Relaxed structures: Zn2SiO4

In Zn2SiO4, every Zn atom was replaced by Mg or Cd. Each began in the structure of Zn2SiO4, and the atoms and the lattice relaxed within its symmetry.

Cd2SiO4 (I-42d), relaxed in r2SCAN (VASP):
{"group": "I-42d", "cell": {"a": 7.56, "c": 6.773}, "sites": [["Cd", "8d", 0.1987, 0.75, 0.625], ["O", "16e", 0.019, 0.683, 0.3788], ["Si", "4a", 0, 0, 0]]}

Cd2SiO4 (I-42d), relaxed in PBEsol (VASP):
{"group": "I-42d", "cell": {"a": 7.549, "c": 6.754}, "sites": [["Cd", "8d", 0.1977, 0.75, 0.625], ["O", "16e", 0.0175, 0.6848, 0.3794], ["Si", "4a", 0, 0, 0]]}

Cd2SiO4 (I-42d), held on the lattice of Zn2SiO4, relaxed in r2SCAN (VASP):
{"group": "I-42d", "cell": {"a": 7.025, "c": 6.449}, "sites": [["Cd", "8d", 0.1955, 0.75, 0.625], ["O", "16e", 0.0351, 0.7021, 0.3613], ["Si", "4a", 0, 0, 0]]}
